Hf3Co2CuAu2 (Ama2)

This crystal was modelled from Hf3Co2Au3 (P-62m) by replacing 33.3% of the Au by Cu in an ordered pattern.

How was it computed?
The geometry is from r2SCAN (our DFT code, 500 eV cutoff) under symmetry constraints. Single-point runs followed with the hybrid HSE06 (our DFT code). Values from PBEsol (our DFT code) follow a separate relaxation.

Computing times, on virtual CPUs of a shared AMD EPYC server
Method | k-points | One run
r2SCAN (our DFT code) | 5×5×5 | 2.9 min on 2 CPUs
r2SCAN (VASP) | 5×5×5 | not given
PBEsol (our DFT code) | 5×5×5 | 3.2 min on 1 CPU
r2SCAN+rVV10 (our DFT code) | 5×5×5 | 90 s on 2 CPUs
HSE06 (our DFT code) | 5×5×5 | 2.6 min on 12 CPUs
One run is the wall time to compute the 16-atom cell from scratch, at fixed geometry with those k-points, plus any analysis of its bands, orbitals and charges, which differs between methods.

The properties listed below are for a state with no moment on Co. HSE06 tends to make a metal's bands too wide and its moments too large, so a GGA is often nearer to measurement. The density of states is a broadened average over interpolated bands, and can be 20% or more from the value at the Fermi level itself.

Where are the atoms?
The crystal is orthorhombic (Ama2). Its primitive cell in POSCAR format:
Hf3Co2CuAu2
1.0
0 0 -6.3454
3.4303 -5.9619 0
-3.448 -5.9722 0
Co Hf Cu Au
4 6 2 4
Direct
0.75 0.3405 0.3282
0.25 0.3323 0.3403
0.75 0.6677 0.6726
0.25 0.6595 0.6687
0.9986 0.4235 0.9986
0.5014 0.4235 0.9986
0.0014 0.5765 0.4222
0.4986 0.5765 0.4222
0 0 0.5815
0.5 0 0.5815
0.75 0.7656 0.0009
0.25 0.2344 0.7665
0.25 0.7775 0.9931
0.75 0.2225 0.7706
0.75 0.9914 0.2316
0.25 0.0086 0.223

What does the calculation predict?
Method | Formation energy (eV/atom) | Volume per atom (Å³) | Density of states within 0.4 eV of E_F (states/eV per atom)
r2SCAN | −0.385 | 16.28 | 0.63
HSE06 | n/a | n/a | 0.46
PBEsol | −0.450 | 15.98 | 0.68

It has no band gap in r2SCAN, and the states at the Fermi level are mainly Hf d and Co d. It has none in HSE06 either.

What is known of its stability?
At 0 K, the machine-learned potential PET-OMat-S finds no imaginary vibration at the zone centre. Its r2SCAN energy of mixing from Hf3Co2Au3 and Hf3Co2Cu3 in the P-62m structure is −10 meV/atom.